Relaxed structures: CoNi2Cu3

A uniaxial stress strained CoNi2Cu3 along [010]. Positive strain is tensile. Indices refer to the conventional cell of the ordered crystal (Pmmm). The atoms and the rest of the lattice relaxed, so that the only stress is the imposed one.

CoNi2Cu3 (Pmmm), -1% uniaxial strain along [010], spin-polarized, relaxed in PBE (VASP):
{"group": "Pmmm", "cell": {"a": 2.539, "b": 3.498, "c": 7.69}, "sites": [["Co", "1h", 0.5, 0.5, 0.5], ["Cu", "1a", 0, 0, 0], ["Cu", "2t", 0.5, 0.5, 0.1704], ["Ni", "2q", 0, 0, 0.3407]]}

CoNi2Cu3 (Pmmm), -2% uniaxial strain along [010], spin-polarized, relaxed in PBE (VASP):
{"group": "Pmmm", "cell": {"a": 2.548, "b": 3.463, "c": 7.727}, "sites": [["Co", "1h", 0.5, 0.5, 0.5], ["Cu", "1a", 0, 0, 0], ["Cu", "2t", 0.5, 0.5, 0.1705], ["Ni", "2q", 0, 0, 0.3409]]}

CoNi2Cu3 (Pmmm), -3% uniaxial strain along [010], spin-polarized, relaxed in PBE (VASP):
{"group": "Pmmm", "cell": {"a": 2.558, "b": 3.428, "c": 7.766}, "sites": [["Co", "1h", 0.5, 0.5, 0.5], ["Cu", "1a", 0, 0, 0], ["Cu", "2t", 0.5, 0.5, 0.1707], ["Ni", "2q", 0, 0, 0.3411]]}

CoNi2Cu3 (Pmmm), -3% uniaxial strain along [010], other dimensions held, spin-polarized, relaxed in PBE (VASP):
{"group": "Pmmm", "cell": {"a": 2.529, "b": 3.428, "c": 7.655}, "sites": [["Co", "1h", 0.5, 0.5, 0.5], ["Cu", "1a", 0, 0, 0], ["Cu", "2t", 0.5, 0.5, 0.1701], ["Ni", "2q", 0, 0, 0.3403]]}
